Relaxed structures: VSe2H

A second layer was laid on a sheet of VSe2H, in different stackings. The atoms and the in-plane lattice relaxed, and the threefold axis kept the layers from sliding.

A sheet of VSe2H, relaxed in HSE06+D3 (VASP):
4
Lattice="3.2072 0 0 -1.6036 2.7775 0 0 0 16.4229" pbc="T T F"
Se 1.604 0.926 6.545
V 0 0 8.211
H 0 1.852 8.211
Se 1.604 0.926 9.877

A sheet of VSe2H, relaxed in rVV10 (our DFT code):
4
Lattice="3.2877 0 0 -1.6438 2.8472 0 0 0 16.4229" pbc="T T F"
Se 1.644 0.949 6.498
V 0 0 8.211
H 0 1.898 8.211
Se 1.644 0.949 9.924

A sheet of VSe2H, relaxed in r2SCAN+D3(BJ) (our DFT code):
4
Lattice="3.2374 0 0 -1.6187 2.8037 0 0 0 16.4229" pbc="T T F"
Se 1.619 0.935 6.532
V 0 0 8.211
H 0 1.869 8.211
Se 1.619 0.935 9.89

A sheet of VSe2H, relaxed in LDA (Quantum ESPRESSO):
4
Lattice="3.1819 0 0 -1.591 2.7556 0 0 0 16.4229" pbc="T T F"
Se 1.591 0.919 6.544
V 0 0 8.211
H 0 1.837 8.211
Se 1.591 0.919 9.879

A sheet of VSe2H, two layers, parallel, Se over Se, relaxed in HSE06+D3 (VASP):
8
Lattice="3.206 0 0 -1.603 2.7765 0 0 0 23.5531" pbc="T T F"
Se 0 1.851 6.531
H 0 0 8.2
V 1.603 0.925 8.198
Se 0 1.851 9.864
Se 0 1.851 13.689
H 0 0 15.353
V 1.603 0.925 15.355
Se 0 1.851 17.022

A sheet of VSe2H, two layers, parallel, Se over Se, relaxed in rVV10 (our DFT code):
8
Lattice="3.2886 0 0 -1.6443 2.848 0 0 0 23.5531" pbc="T T F"
Se 0 1.899 6.517
H 0 0 8.235
V 1.644 0.949 8.229
Se 0 1.899 9.945
Se 0 1.899 13.608
H 0 0 15.318
V 1.644 0.949 15.324
Se 0 1.899 17.036

A sheet of VSe2H, two layers, parallel, Se over Se, relaxed in r2SCAN+D3(BJ) (our DFT code):
8
Lattice="3.2355 0 0 -1.6177 2.802 0 0 0 23.5531" pbc="T T F"
Se 0 1.868 6.555
H 0 0 8.238
V 1.618 0.934 8.233
Se 0 1.868 9.913
Se 0 1.868 13.64
H 0 0 15.316
V 1.618 0.934 15.32
Se 0 1.868 16.998

A sheet of VSe2H, two layers, parallel, Se over Se, relaxed in LDA (Quantum ESPRESSO):
8
Lattice="3.1831 0 0 -1.5915 2.7566 0 0 0 23.5531" pbc="T T F"
Se 0 1.838 6.573
H 0 0 8.243
V 1.592 0.919 8.24
Se 0 1.838 9.909
Se 0 1.838 13.644
H 0 0 15.31
V 1.592 0.919 15.313
Se 0 1.838 16.98

A sheet of VSe2H, two layers, parallel, Se over V, relaxed in HSE06+D3 (VASP):
8
Lattice="3.2068 0 0 -1.6034 2.7772 0 0 0 22.8531" pbc="T T F"
Se 0 1.851 6.41
H 0 0 8.078
V 1.603 0.926 8.075
Se 0 1.851 9.74
Se 1.603 0.926 13.113
V 0 0 14.777
H 0 1.851 14.777
Se 1.603 0.926 16.442

A sheet of VSe2H, two layers, parallel, Se over V, relaxed in rVV10 (our DFT code):
8
Lattice="3.2919 0 0 -1.6459 2.8508 0 0 0 22.8531" pbc="T T F"
Se 0 1.901 6.389
H 0 0 8.107
V 1.646 0.95 8.1
Se 0 1.901 9.815
Se 1.646 0.95 13.038
H 0 1.901 14.749
V 0 0 14.751
Se 1.646 0.95 16.463

A sheet of VSe2H, two layers, parallel, Se over V, relaxed in r2SCAN+D3(BJ) (our DFT code):
8
Lattice="3.2377 0 0 -1.6188 2.8039 0 0 0 22.8531" pbc="T T F"
Se 0 1.869 6.455
H 0 0 8.139
V 1.619 0.935 8.132
Se 0 1.869 9.811
Se 1.619 0.935 13.042
V 0 0 14.719
H 0 1.869 14.718
Se 1.619 0.935 16.397

A sheet of VSe2H, two layers, parallel, Se over V, relaxed in LDA (Quantum ESPRESSO):
8
Lattice="3.1864 0 0 -1.5932 2.7595 0 0 0 22.8531" pbc="T T F"
Se 0 1.84 6.549
H 0 0 8.223
V 1.593 0.92 8.214
Se 0 1.84 9.886
Se 1.593 0.92 12.967
V 0 0 14.635
H 0 1.84 14.636
Se 1.593 0.92 16.302

A sheet of VSe2H, two layers, turned 180°, Se over H, relaxed in HSE06+D3 (VASP):
8
Lattice="3.2051 0 0 -1.6026 2.7757 0 0 0 22.8531" pbc="T T F"
Se 0 1.85 6.35
H 0 0 8.016
V 1.603 0.925 8.016
Se 0 1.85 9.681
Se 0 0 13.173
V 1.603 0.925 14.837
H 0 1.85 14.837
Se 0 0 16.503

A sheet of VSe2H, two layers, turned 180°, Se over H, relaxed in rVV10 (our DFT code):
8
Lattice="3.2921 0 0 -1.646 2.851 0 0 0 22.8531" pbc="T T F"
Se 0 1.901 6.353
H 0 0 8.068
V 1.646 0.95 8.066
Se 0 1.901 9.779
Se 0 0 13.074
V 1.646 0.95 14.787
H 0 1.901 14.785
Se 0 0 16.5

A sheet of VSe2H, two layers, turned 180°, Se over H, relaxed in r2SCAN+D3(BJ) (our DFT code):
8
Lattice="3.2378 0 0 -1.6189 2.804 0 0 0 22.8531" pbc="T T F"
Se 0 1.869 6.412
H 0 0 8.092
V 1.619 0.935 8.089
Se 0 1.869 9.767
Se 0 0 13.087
V 1.619 0.935 14.764
H 0 1.869 14.762
Se 0 0 16.442

A sheet of VSe2H, two layers, turned 180°, Se over H, relaxed in LDA (Quantum ESPRESSO):
8
Lattice="3.1856 0 0 -1.5928 2.7588 0 0 0 22.8531" pbc="T T F"
Se 0 1.839 6.47
H 0 0 8.137
V 1.593 0.92 8.137
Se 0 1.839 9.806
Se 0 0 13.047
V 1.593 0.92 14.716
H 0 1.839 14.716
Se 0 0 16.383

A sheet of VSe2H, two layers, turned 180°, Se over Se, relaxed in HSE06+D3 (VASP):
8
Lattice="3.206 0 0 -1.603 2.7765 0 0 0 23.5531" pbc="T T F"
Se 0 1.851 6.546
H 0 0 8.214
V 1.603 0.925 8.211
Se 0 1.851 9.877
Se 0 1.851 13.676
V 0 0 15.342
H 1.603 0.925 15.339
Se 0 1.851 17.007

A sheet of VSe2H, two layers, turned 180°, Se over Se, relaxed in rVV10 (our DFT code):
8
Lattice="3.2887 0 0 -1.6444 2.8481 0 0 0 23.5531" pbc="T T F"
Se 0 1.899 6.532
H 0 0 8.25
V 1.644 0.949 8.243
Se 0 1.899 9.96
Se 0 1.899 13.594
V 0 0 15.31
H 1.644 0.949 15.303
Se 0 1.899 17.021

A sheet of VSe2H, two layers, turned 180°, Se over Se, relaxed in r2SCAN+D3(BJ) (our DFT code):
8
Lattice="3.2356 0 0 -1.6178 2.8021 0 0 0 23.5531" pbc="T T F"
Se 0 1.868 6.569
V 1.618 0.934 8.247
H 0 0 8.251
Se 0 1.868 9.926
Se 0 1.868 13.627
V 0 0 15.307
H 1.618 0.934 15.302
Se 0 1.868 16.984

A sheet of VSe2H, two layers, turned 180°, Se over Se, relaxed in LDA (Quantum ESPRESSO):
8
Lattice="3.1829 0 0 -1.5914 2.7564 0 0 0 23.5531" pbc="T T F"
Se 0 1.838 6.604
H 0 0 8.275
V 1.591 0.919 8.271
Se 0 1.838 9.942
Se 0 1.838 13.611
V 0 0 15.282
H 1.591 0.919 15.278
Se 0 1.838 16.949
